Crystal record: LuAg2GaO4 (C2/m)

This crystal was modelled from LuAg2FeO4 (C2/m; itself made from LuAgO2 by substitution) by replacing Fe by Ga.

Method
VASP relaxed the cell in PBE, with PBE PAW potentials (O, Ga_d, Ag, Lu_3), a 520 eV cutoff, Gaussian smearing of 0.1 eV. A copy was also relaxed with the machine-learned potential SevenNet-0.

Computing times, on virtual CPUs of a shared server
Method | k-points | One run
PBE (VASP) | 10×6×10 | 2.9 min on 4 CPUs
SevenNet-0 | n/a | under 1 s on 1 CPU
One run is the wall time to compute the 8-atom cell from scratch, at fixed geometry with those k-points, plus any analysis of its bands, orbitals and charges, which differs between methods.

PBE (VASP): With the Lu_3 pseudopotential, Lu's bonds to O and F come out up to about 1% shorter than in all-electron runs with the same functional, and volumes up to 4% smaller.

Properties
Band gap (eV): PBE gives 1.03
Formation energy (eV/atom): PBE gives −1.753
Volume per atom (Å³): PBE gives 14.16, SevenNet-0 gives 14.23
Bulk modulus (GPa): SevenNet-0 gives 122
Harmonic-mean electron mass (m_e): PBE gives 0.335

In PBE the gap is indirect; the valence edge is mainly Ag d and O p; the conduction edge is mainly Ag d, Ga s and O s.

Stability
At 0 K, SevenNet-0 finds no imaginary vibration in a supercell of 16 atoms.

Structure
The crystal is monoclinic (C2/m). Its primitive cell in POSCAR format:
LuAg2GaO4
1.0
0 3.2493 0
-0.8496 0 5.5114
6.3146 -1.6246 0.0693
O Ga Ag Lu
4 1 2 1
Direct
0.0823 0.2148 0.1646
0.9177 0.7852 0.8354
0.5825 0.6736 0.1649
0.4175 0.3264 0.8351
0 0.5 0
0.7497 0.7337 0.4994
0.2503 0.2663 0.5006
0.5 0 0

Lu has 6 O at 2.19 to 2.22 Å; Ga has 6 O at 2.02 to 2.09 Å.